Computed properties of SnGe4Si4C3 (Cm)

SnGe4Si4C3 was built from Ge5Si4C3 (Cm; itself made from Si by substitution) by replacing 20% of the Ge by Sn in an ordered pattern.

Structure relaxed by PBE in the program VASP. Relaxed separately: the machine-learned potential MACE-MPA-0.

Computing times, on virtual CPUs of a shared server
Method | k-points | One run
PBE (VASP) | 8×8×4 | 3 min on 6 CPUs
MACE-MPA-0 | n/a | under 1 s on 1 CPU
One run is the wall time to compute the 12-atom cell from scratch, at fixed geometry with those k-points, plus any analysis of its bands, orbitals and charges, which differs between methods.

The density of states is a broadened average over interpolated bands, and can be 20% or more from the value at the Fermi level itself. The formation energy's elemental references include diamond-cubic C.

{"space_group": "Cm (No. 8)", "abc_angstrom": [13.663, 3.553, 8.783], "angles": [90, 106.59, 90], "sites": [["C", "2a", 0.1991, 0, 0.4429], ["C", "2a", 0.5418, 0, 0.1419], ["C", "2a", 0.7469, 0, 0.9354], ["Si", "2a", 0.4686, 0, 0.9181], ["Si", "2a", 0.4243, 0, 0.2198], ["Si", "2a", 0.2602, 0, 0.0461], ["Si", "2a", 0.853, 0, 0.8272], ["Sn", "2a", 0.0846, 0, 0.5741], ["Ge", "2a", 0.6039, 0, 0.7921], ["Ge", "2a", 0.779, 0, 0.5213], ["Ge", "2a", 0.9076, 0, 0.3791], ["Ge", "2a", 0.1309, 0, 0.2019]]}

At 0 K, MACE-MPA-0 finds no imaginary vibration in a supercell of 48 atoms. In PBE it is unstable against its elements.

Method | Formation energy (eV/atom) | Volume per atom (Å³) | Bulk modulus (GPa) | Density of states within 0.4 eV of E_F (states/eV per atom)
PBE | 0.392 | 17.03 | n/a | 0.15
MACE-MPA-0 | 0.340 | 16.65 | 88 | n/a

It has no band gap in PBE.